Relaxed structures: Cr2MoRh9

In Cr2MoRh9, every Mo atom was replaced by V or W. Each began in the structure of Cr2MoRh9, and the atoms and the lattice relaxed within its symmetry.

Cr2MoRh9 (P-3m1), spin-polarized, relaxed in r2SCAN:
{"group": "P-3m1", "cell": {"a": 5.376, "c": 6.584}, "sites": [["Cr", "2d", "1/3", "2/3", 0.6718], ["Mo", "1a", 0, 0, 0], ["Rh", "3e", 0, 0.5, 0], ["Rh", "6i", 0.1666, 0.3332, 0.3328]]}

Cr2MoRh9 (P-3m1), spin-polarized, relaxed in PBEsol:
{"group": "P-3m1", "cell": {"a": 5.329, "c": 6.523}, "sites": [["Cr", "2d", "1/3", "2/3", 0.6709], ["Mo", "1a", 0, 0, 0], ["Rh", "3e", 0, 0.5, 0], ["Rh", "6i", 0.1672, 0.3344, 0.3343]]}

Cr2MoRh9 (P-3m1), spin-polarized, relaxed in HSE06 (doubtful):
{"group": "P-3m1", "cell": {"a": 5.361, "c": 6.583}, "sites": [["Cr", "2d", "1/3", "2/3", 0.6722], ["Mo", "1a", 0, 0, 0], ["Rh", "3e", 0, 0.5, 0], ["Rh", "6i", 0.1657, 0.3315, 0.3314]]}

Cr2MoRh9 (P-3m1), spin-polarized, relaxed in HISS (doubtful):
{"group": "P-3m1", "cell": {"a": 5.353, "c": 6.584}, "sites": [["Cr", "2d", "1/3", "2/3", 0.6707], ["Mo", "1a", 0, 0, 0], ["Rh", "3e", 0, 0.5, 0], ["Rh", "6i", 0.1654, 0.3309, 0.3306]]}

VCr2Rh9 (P-3m1), spin-polarized, relaxed in PBEsol:
{"group": "P-3m1", "cell": {"a": 5.297, "c": 6.486}, "sites": [["Cr", "2d", "1/3", "2/3", 0.6684], ["Rh", "3e", 0, 0.5, 0], ["Rh", "6i", 0.1666, 0.3333, 0.333], ["V", "1a", 0, 0, 0]]}

Cr2WRh9 (P-3m1), spin-polarized, relaxed in PBEsol:
{"group": "P-3m1", "cell": {"a": 5.334, "c": 6.526}, "sites": [["Cr", "2d", "1/3", "2/3", 0.6704], ["Rh", "3e", 0, 0.5, 0], ["Rh", "6i", 0.1672, 0.3343, 0.3342], ["W", "1a", 0, 0, 0]]}

Cr2WRh9 (P-3m1), spin-polarized, relaxed in HSE06 (doubtful):
{"group": "P-3m1", "cell": {"a": 5.368, "c": 6.584}, "sites": [["Cr", "2d", "1/3", "2/3", 0.6719], ["Rh", "3e", 0, 0.5, 0], ["Rh", "6i", 0.1656, 0.3312, 0.3311], ["W", "1a", 0, 0, 0]]}
